Crystal record: AlIrNiGa (F-43m)

AlIrNiGa was built from MgIrNiGa (F-43m) by replacing Mg by Al.

Method
The geometry is from PBEsol (GPAW, 600 eV cutoff) under symmetry constraints. Values from the machine-learned potential PET-OMat-S and r2SCAN (VASP) follow a separate relaxation.

Computing times, on virtual CPUs of a shared AMD EPYC server
Method | k-points | One run
PBEsol (GPAW) | 10×10×10 | 36 s on 2 CPUs
r2SCAN (VASP) | 10×10×10 | not given
r2SCAN-L (VASP) | 10×10×10 | not given
RPA@r2SCAN (VASP) | n/a | not given
PET-OMat-S | n/a | under 1 s on 1 CPU
PBEsol+DMFT (w2dynamics) | 18×18×18 | not given
One run is the wall time to compute the 4-atom cell from scratch, at fixed geometry with those k-points, plus any analysis of its bands, orbitals and charges, which differs between methods. The RPA's time for a cell covers about twenty starts of its program, on the primitive cell and several k-meshes, which count as one run. DMFT's k-points and times are for primitive cells, which can have fewer atoms, and one run covers its bands and all the iterations of its loop.

A machine-learned potential finds that this structure, once disturbed, distorts and gains at least 19 meV per atom. PBEsol: This metal's shear constants change too much with the k-mesh or smearing to give. The properties listed below are for a state with no moment on Ni. The Fermi velocity is from interpolated bands, which at times puts it 10 to 20% too low. The density of states is a broadened average over interpolated bands, and can be 20% or more from the value at the Fermi level itself.

Structure
Cubic, F-43m (No. 216), with a = 5.918 Å
Al 4a (0, 0, 0)
Ni 4c (1/4, 1/4, 1/4)
Ga 4b (0, 0, 1/2)
Ir 4d (1/4, 1/4, 3/4)

Stability
At 0 K, PET-OMat-S finds it unstable against strain. The RPA's numerical error is about 5 meV per atom in a crystal with a clear gap and 15 in one without, or at times three times that, so it doesn't resolve smaller differences. Its formation energies count from magnetic elements whose own energies can be 0.1 to 0.2 eV per atom off. In RPA@r2SCAN (VASP), at the PBEsol geometry and so with some strain energy, this crystal's formation energy from the elements is −0.571 eV/atom.

Properties
Property | Method and value
Formation energy (eV/atom) | PBEsol gives −0.565, PET-OMat-S gives −0.556, r2SCAN gives −0.616
Volume per atom (Å³) | PBEsol gives 12.96, PET-OMat-S gives 13.31, r2SCAN gives 12.95
Density of states at E_F (states/eV per atom) | PBEsol gives 0.53, r2SCAN gives 0.50
Highest phonon at Γ (cm⁻¹) | PBEsol gives 309, PET-OMat-S gives 290, r2SCAN gives 308
Mean Fermi velocity (10⁵ m/s) | PBEsol gives 5.6, r2SCAN gives 5.8

It has no band gap in PBEsol, and the states at the Fermi level are mainly Ni d and Ir d. The hybrid HSE06 in the program VASP has no result, as it failed a test of convergence. The hybrid HSEsol in the program VASP has no result, as it failed a test of convergence. Dynamical mean-field theory (PBEsol+DMFT in w2dynamics; U = 8.5 eV and J = 0.93 eV on Ni d) describes the paramagnet at 600 K. Such results depend on U and J. The paramagnet is a Fermi liquid. It has a mass enhancement of 1.2 and no large unscreened d moment.